Relaxed structures: Sb2SeTe2

One point defect at a time was put into a sheet of Sb2SeTe2: Sb vacancy; Te vacancy. The perfect cell has 35 atoms. Its lattice was held, and the atoms relaxed.

A neutral Sb vacancy in a sheet of Sb2SeTe2, 35-atom cell, spin-polarized, relaxed in PBEsol (VASP):
34
Lattice="-10.3971 3.6017 0 2.0794 -10.805 0 0 0 20.0328" pbc="T T F"
Te -2.035 -8.401 6.539
Te -4.178 -4.842 6.539
Te -0.025 -4.765 6.539
Te -6.238 -1.201 6.527
Te -8.336 -4.922 6.625
Te -1.966 -1.156 6.625
Te -8.413 2.477 6.625
Sb 0.067 -7.258 8.24
Sb -4.239 -7.234 8.24
Sb -6.304 -3.651 8.186
Sb -2.066 -3.517 8.24
Sb -4.084 -0.032 8.186
Sb -8.328 0.081 8.186
Se -0.017 -9.589 10.033
Se -6.217 -5.996 10.033
Se -8.305 -2.405 10.022
Se -4.162 -2.388 10.022
Se -0.005 -2.423 10.033
Se -6.248 1.192 10.022
Se -2.079 -6.003 10.055
Sb -2.012 -8.417 11.706
Sb -4.204 -4.854 11.706
Sb -0.022 -4.737 11.706
Sb -8.336 -4.79 11.791
Sb -6.238 -1.201 11.8
Sb -2.081 -1.223 11.791
Sb -8.298 2.411 11.791
Te -4.148 -7.191 13.494
Te -0.016 -7.2 13.494
Te -6.234 -3.604 13.514
Te -2.075 -3.617 13.494
Te -8.322 -0.003 13.514
Te -4.16 0.005 13.514
Te 0 0 13.514

A neutral Te vacancy in a sheet of Sb2SeTe2, 35-atom cell, relaxed in PBEsol (VASP):
34
Lattice="-10.3971 3.6017 0 2.0794 -10.805 0 0 0 20.0328" pbc="T T F"
Te -2.024 -8.388 6.537
Te -4.21 -4.798 6.542
Te 0.022 -4.848 6.542
Te -6.252 -1.257 6.537
Te -2.05 -1.159 6.542
Te -8.36 2.441 6.537
Sb -4.15 -7.21 8.224
Sb -2.079 -3.602 8.237
Sb -8.317 0.011 8.224
Sb -4.169 -0.005 8.224
Sb 0.147 -7.275 8.256
Sb -8.33 -7.04 8.256
Sb -6.374 -3.694 8.256
Se -0.005 -9.61 10.038
Se -6.231 -6.005 10.038
Se -1.997 -6.037 9.97
Se -4.23 -2.455 9.97
Se -8.32 -2.394 10.038
Se -0.012 -2.313 9.97
Se -6.238 1.201 10.042
Sb -2.079 -8.411 11.8
Sb -8.318 -4.802 11.824
Sb -4.14 -4.832 11.756
Sb 0.016 -4.771 11.756
Sb -6.245 -1.198 11.8
Sb -2.114 -1.202 11.756
Sb -8.312 2.405 11.8
Te -4.125 -7.216 13.532
Te -0.002 -7.181 13.519
Te -6.218 -3.611 13.519
Te -2.079 -3.602 13.476
Te -8.323 0.036 13.532
Te -4.187 -0.023 13.532
Te -0.018 -0.013 13.519
